Relaxed structures: Ca2PdSn3

In Ca2PdSn3, every Ca atom was replaced by Y or La. Each began in the structure of Ca2PdSn3, and the atoms and the lattice relaxed within its symmetry.

Ca2PdSn3 (Cm), relaxed in PBEsol:
{"group": "Cm", "cell": {"a": 10.878, "b": 4.863, "c": 7.556, "beta": 132.11}, "sites": [["Ca", "2a", 0.3991, 0.5, 0.403], ["Ca", "2a", 0.4992, 0.5, 0.9987], ["Pd", "2a", 0.1368, 0.5, 0.4449], ["Sn", "2a", 0.1213, 0.5, 0.791], ["Sn", "2a", 0.2773, 0, 0.5918], ["Sn", "2a", 0.3214, 0, 0.0474]]}

Ca2PdSn3 (Cm), relaxed in r2SCAN+SOC:
{"group": "Cm", "cell": {"a": 10.97, "b": 4.904, "c": 7.682, "beta": 132.5}, "sites": [["Ca", "2a", 0.3994, 0.5, 0.4028], ["Ca", "2a", 0.4989, 0.5, 0.9988], ["Pd", "2a", 0.136, 0.5, 0.4463], ["Sn", "2a", 0.1212, 0.5, 0.7915], ["Sn", "2a", 0.279, 0, 0.5941], ["Sn", "2a", 0.3207, 0, 0.0435]]}

Y2PdSn3 (Cm), relaxed in PBEsol:
{"group": "Cm", "cell": {"a": 11.108, "b": 4.566, "c": 7.151, "beta": 129.1}, "sites": [["Pd", "2a", 0.1283, 0.5, 0.4396], ["Sn", "2a", 0.1112, 0.5, 0.8014], ["Sn", "2a", 0.2743, 0, 0.5764], ["Sn", "2a", 0.334, 0, 0.0579], ["Y", "2a", 0.0135, 0, 0.0053], ["Y", "2a", 0.3938, 0.5, 0.3963]]}

Y2PdSn3 (Cm), relaxed in r2SCAN+SOC:
{"group": "Cm", "cell": {"a": 11.304, "b": 4.56, "c": 7.262, "beta": 129.16}, "sites": [["Pd", "2a", 0.1261, 0.5, 0.4392], ["Sn", "2a", 0.1089, 0.5, 0.7985], ["Sn", "2a", 0.275, 0, 0.5786], ["Sn", "2a", 0.3359, 0, 0.0569], ["Y", "2a", 0.0187, 0, 0.0105], ["Y", "2a", 0.3905, 0.5, 0.3932]]}

La2PdSn3 (Cm), relaxed in PBEsol:
{"group": "Cm", "cell": {"a": 11.462, "b": 4.728, "c": 7.53, "beta": 130.88}, "sites": [["La", "2a", 0.1042, 0, 0.6103], ["La", "2a", 0.4912, 0.5, 0.9794], ["Pd", "2a", 0.3708, 0, 0.1862], ["Sn", "2a", 0.1685, 0.5, 0.3894], ["Sn", "2a", 0.231, 0.5, 0.0402], ["Sn", "2a", 0.3793, 0, 0.5613]]}

La2PdSn3 (Cm), relaxed in r2SCAN+SOC:
{"group": "Cm", "cell": {"a": 11.631, "b": 4.744, "c": 7.659, "beta": 130.64}, "sites": [["La", "2a", 0.1057, 0, 0.6124], ["La", "2a", 0.4897, 0.5, 0.9769], ["Pd", "2a", 0.3726, 0, 0.1894], ["Sn", "2a", 0.1668, 0.5, 0.387], ["Sn", "2a", 0.2329, 0.5, 0.0427], ["Sn", "2a", 0.3772, 0, 0.5582]]}

Y2PdSn3 (Cm), held on the lattice of Ca2PdSn3, relaxed in r2SCAN:
{"group": "Cm", "cell": {"a": 10.973, "b": 4.904, "c": 7.681, "beta": 132.48}, "sites": [["Pd", "2a", 0.1413, 0.5, 0.473], ["Sn", "2a", 0.1226, 0.5, 0.8211], ["Sn", "2a", 0.2651, 0, 0.5361], ["Sn", "2a", 0.3265, 0, 0.0627], ["Y", "2a", 0.4146, 0.5, 0.416], ["Y", "2a", 0.4851, 0.5, 0.968]]}

Y2PdSn3 (Cm), held on the lattice of Ca2PdSn3, relaxed in PBEsol:
{"group": "Cm", "cell": {"a": 10.878, "b": 4.863, "c": 7.556, "beta": 132.11}, "sites": [["Pd", "2a", 0.1406, 0.5, 0.4682], ["Sn", "2a", 0.1215, 0.5, 0.8169], ["Sn", "2a", 0.266, 0, 0.5446], ["Sn", "2a", 0.3272, 0, 0.0614], ["Y", "2a", 0.411, 0.5, 0.4126], ["Y", "2a", 0.4888, 0.5, 0.9733]]}

Y2PdSn3 (Cm), held on the lattice of Ca2PdSn3, relaxed in r2SCAN+SOC:
{"group": "Cm", "cell": {"a": 10.97, "b": 4.904, "c": 7.682, "beta": 132.5}, "sites": [["Pd", "2a", 0.1414, 0.5, 0.4731], ["Sn", "2a", 0.1227, 0.5, 0.8213], ["Sn", "2a", 0.2651, 0, 0.5357], ["Sn", "2a", 0.3262, 0, 0.0629], ["Y", "2a", 0.415, 0.5, 0.4164], ["Y", "2a", 0.4847, 0.5, 0.9676]]}
